Computed properties of SrCaS2 (I41/amd)

This crystal was built from SrCaO2 (I41/amd) by replacing O by S.

The geometry is from HSE06 (VASP, 520 eV cutoff) under symmetry constraints. Single-point runs followed with LMBJ (VASP). Values from r2SCAN (VASP) and the machine-learned potential MACE-MPA-0 follow a separate relaxation.

Computing times, on virtual CPUs of a shared Intel Xeon server
Method | k-points | One run
HSE06 (VASP) | 3×3×3 | not given
r2SCAN (VASP) | 7×7×7 | not given
LMBJ (VASP) | 7×7×7 | not given
PBE0 (Quantum ESPRESSO) | 4×4×4 | 22 min on 16 CPUs
MACE-MPA-0 | n/a | under 1 s on 1 CPU
One run is the wall time to compute the 8-atom cell from scratch, at fixed geometry with those k-points, plus any analysis of its bands, orbitals and charges, which differs between methods. Semilocal runs correct the energies, forces and stresses of HSE06 (VASP) for a coarse k-mesh, and a single run's time leaves them out.

The formation energy's elemental references include the S8 molecule. LMBJ is a local form of the modified Becke-Johnson model potential for band gaps. The HSE06 k-mesh is coarse, which can put its gap about 0.05 eV off.

Property | Method and value
Band gap (eV) | HSE06 gives 3.45, r2SCAN gives 2.86, LMBJ gives 3.56
Formation energy (eV/atom) | HSE06 gives −2.285, r2SCAN gives −2.443, MACE-MPA-0 gives −2.140
Volume per atom (Å³) | HSE06 gives 25.42, r2SCAN gives 25.49, MACE-MPA-0 gives 25.65
Bulk modulus (GPa) | MACE-MPA-0 gives 54
Harmonic-mean hole mass (m_e) | r2SCAN gives 0.55, LMBJ gives 0.67
Shear modulus (GPa) | MACE-MPA-0 gives 36
Debye temperature from elasticity (K) | MACE-MPA-0 gives 380

In HSE06 the gap is direct; the valence edge is mainly S p; the conduction edge is mainly Ca d and Sr d.

At 0 K, PBEsol in the program VASP finds no imaginary vibration at the zone centre.

Tetragonal, I41/amd (No. 141, origin choice 1), with a = 5.891 Å, c = 11.720 Å
S 8e (0, 0, 0.2431)
Ca 4a (0, 0, 0)
Sr 4b (0, 0, 1/2)

Sr has 6 S at 2.95 to 3.01 Å; Ca has 6 S at 2.85 to 2.95 Å.